Crystal record: PbBeSSe (P-6m2)

This crystal was modelled from PbHgSSe (P-6m2; itself made from GaSe by substitution) by replacing Hg by Cd, then replacing Cd by Be.

rev-vdW-DF2: plane-wave DFT (VASP), gave the structure

Computing times, on virtual CPUs of a shared server
Method | k-points | One run
rev-vdW-DF2 (VASP) | 11×11×3 | 2.9 min on 2 CPUs
One run is the wall time to compute the 8-atom cell from scratch, at fixed geometry with those k-points, plus any analysis of its bands, orbitals and charges, which differs between methods.

An atom moved by 1.2 Å as the cell relaxed, so its bonds may not be those that it was built with. The cell's proportions changed by 56% as it relaxed. A machine-learned potential finds that this structure, once disturbed, distorts and gains at least 9 meV per atom. The density of states is a broadened average over interpolated bands, and can be 20% or more from the value at the Fermi level itself. The formation energy's elemental references include the S8 molecule.

Formation energy (eV/atom): rev-vdW-DF2 gives −0.477
Volume per atom (Å³): rev-vdW-DF2 gives 24.62
Density of states at E_F (states/eV per atom): rev-vdW-DF2 gives 0.20

It has no band gap in rev-vdW-DF2, and the states at the Fermi level are mainly Se p and S p.

The crystal is hexagonal (P-6m2). Its primitive cell in fractional coordinates:
a, b, c = 3.742, 3.742, 16.237 Å; α, β, γ = 90°, 90°, 120°
S 0.3333 0.6667 0.7801
S 0.3333 0.6667 0.2199
Se 0 0 0.3914
Se 0 0 0.6086
Be 0.3333 0.6667 0.3596
Be 0.3333 0.6667 0.6404
Pb 0 0 0.8784
Pb 0 0 0.1216